Relaxed structures: InScN2

In strained InScN2, one Sc atom in 9 was replaced by Cd or Sn. All runs used one cell of 36 atoms, in which the atoms and the lattice normal to the strained plane relaxed.

Cd substituting for Sc in InScN2 (P3m1), under -1% of biaxial strain in the (0001) plane, 1 in 9, spin-polarized, relaxed in PBEsol (VASP):
{"group": "R3m", "cell": {"a": 10.501, "c": 16.73}, "sites": [["Cd", "3a", 0, 0, 0.4423], ["In", "9b", 0.2207, 0.4413, 0.2793], ["In", "9b", 0.2217, 0.1108, 0.2773], ["In", "9b", 0.2221, 0.4442, 0.612], ["N", "3a", 0, 0, 0.2332], ["N", "3a", 0, 0, 0.5777], ["N", "3a", 0, 0, 0.9021], ["N", "9b", 0.2158, 0.4315, 0.0722], ["N", "9b", 0.2214, 0.1107, 0.7423], ["N", "9b", 0.222, 0.4439, 0.7419], ["N", "18c", 0.0002, 0.333, 0.5683], ["Sc", "3a", 0, 0, 0.108], ["Sc", "3a", 0, 0, 0.7762], ["Sc", "18c", 0.0001, 0.3338, 0.4427]]}

Sn substituting for Sc in InScN2 (P3m1), under -1% of biaxial strain in the (0001) plane, 1 in 9, relaxed in PBEsol (VASP):
{"group": "R3m", "cell": {"a": 10.501, "c": 16.731}, "sites": [["In", "9b", 0.2212, 0.4424, 0.2795], ["In", "9b", 0.2215, 0.1107, 0.2754], ["In", "9b", 0.222, 0.4439, 0.6116], ["N", "3a", 0, 0, 0.2327], ["N", "3a", 0, 0, 0.5699], ["N", "3a", 0, 0, 0.9025], ["N", "9b", 0.2194, 0.1097, 0.4072], ["N", "9b", 0.2217, 0.4434, 0.7425], ["N", "9b", 0.222, 0.111, 0.7429], ["N", "18c", 0.0002, 0.3328, 0.5677], ["Sc", "3a", 0, 0, 0.1083], ["Sc", "3a", 0, 0, 0.7778], ["Sc", "18c", 0.0003, 0.3323, 0.7768], ["Sn", "3a", 0, 0, 0.4447]]}
